Computed properties of Ca3SnSe (Pm-3m)

This crystal was modelled from Sr3PbO (Pm-3m) by replacing Sr by Ca, then replacing Pb by Sn, then replacing O by Se.

Method
PBEsol: plane-wave DFT (VASP), gave the structure
HSE06: hybrid DFT (PySCF), at the PBEsol geometry
SevenNet-0: machine-learned potential, relaxed for itself
SCAN: meta-GGA DFT (VASP), relaxed for itself

Computing times, on virtual CPUs of a shared server
Method | k-points | One run
PBEsol (VASP) | 5×5×5 | not given
SCAN (VASP) | 5×5×5 | not given
HSE06 (PySCF) | 3×3×3 | 30 min on 1 CPU
SevenNet-0 | n/a | under 1 s on 1 CPU
One run is the wall time to compute the 5-atom cell from scratch, at fixed geometry with those k-points, plus any analysis of its bands, orbitals and charges, which differs between methods.

A machine-learned potential finds that this structure, once disturbed, distorts and gains at least 169 meV per atom. A review of the runs doubts the highest phonon at Γ from SCAN (VASP), as the result may have an error that comes from the set-up or the analysis.

Structure
The crystal is cubic (Pm-3m). Its primitive cell in POSCAR format:
Ca3SnSe
1.0
5.3935 0 0
0 3.8138 3.8138
0 -3.8138 3.8138
Se Ca Sn
1 3 1
Direct
0.5 0.5 0.5
0.5 0 0.5
0.5 0.5 0
0 0.5 0.5
0 0 0

Properties
Property | PBEsol | HSE06 | SevenNet-0 | SCAN
Band gap (eV) | 0.00 | 0.34 | n/a | 0.13
Formation energy (eV/atom) | −0.969 | n/a | −0.926 | −1.066
Volume per atom (Å³) | 31.38 | n/a | 31.86 | 32.33
Bulk modulus (GPa) | 38 | n/a | 48 | n/a
Highest TO phonon at Γ (cm⁻¹) | 324 | n/a | 337 | 306

It has no band gap in PBEsol.

Stability
At 0 K, PBEsol finds it unstable, with imaginary vibration at the zone centre (down to 60i cm⁻¹).